Crystal record: Y6Rh2Al5InGe4 (Amm2)

This crystal was derived from Y3RhAl3Ge2 (P-62m) by replacing 16.7% of the Al by In in an ordered pattern.

Our DFT code relaxed the cell in r2SCAN, with our DFT code's soft PAW datasets, plane waves to 500 eV, Gaussian smearing of 0.1 eV. That geometry also served for the hybrid HSE06 (our DFT code). A copy was also relaxed with PBEsol (our DFT code) and the machine-learned potential PET-OMAD-S.

Computing times, on virtual CPUs of a shared Intel Xeon server
Method | k-points | One run
r2SCAN (our DFT code) | 5×5×4 | 3.7 min on 2 CPUs
r2SCAN (VASP) | 5×5×4 | not given
PBEsol (our DFT code) | 5×5×4 | 5.3 min on 1 CPU
HSE06 (our DFT code) | 5×5×4 | 4.1 min on 8 CPUs
PET-OMAD-S | n/a | under 1 s on 1 CPU
One run is the wall time to compute the 18-atom cell from scratch, at fixed geometry with those k-points, plus any analysis of its bands, orbitals and charges, which differs between methods.

HSE06 tends to make a metal's bands too wide and its moments too large, so a GGA is often nearer to measurement. The density of states is a broadened average over interpolated bands, and can be 20% or more from the value at the Fermi level itself.

Property | r2SCAN | HSE06 | PBEsol | PET-OMAD-S
Formation energy (eV/atom) | −0.948 | n/a | −0.902 | −0.894
Volume per atom (Å³) | 20.01 | n/a | 19.54 | 19.55
Bulk modulus (GPa) | n/a | n/a | n/a | 90
Density of states within 0.4 eV of E_F (states/eV per atom) | 0.29 | 0.23 | 0.31 | n/a

It has no band gap in r2SCAN. It has none in HSE06 either.

At 0 K, PET-OMAD-S finds no imaginary vibration in a supercell of 72 atoms.

The crystal is orthorhombic (Amm2). Its primitive cell in extended XYZ format, in Å:
18
Lattice="6.9809 -0.0345 0 -3.5204 6.0975 0 0 0 8.4875" pbc="T T T"
In -0.844 1.462 2.122
Al -0.793 1.373 6.366
Al -1.911 6.06 2.122
Al 1.599 0.001 6.366
Al 2.689 4.65 2.122
Al 2.661 4.678 6.366
Ge 3.388 2.019 2.122
Ge 3.492 2.002 6.366
Ge 0.018 4.138 2.122
Ge -0.019 4.04 6.366
Y -2.076 3.595 8.481
Y -2.076 3.595 4.25
Y 4.098 -0.016 8.466
Y 4.098 -0.016 4.265
Y 1.425 2.506 8.466
Y 1.425 2.506 4.265
Rh -3.486 6.038 8.443
Rh -3.486 6.038 4.288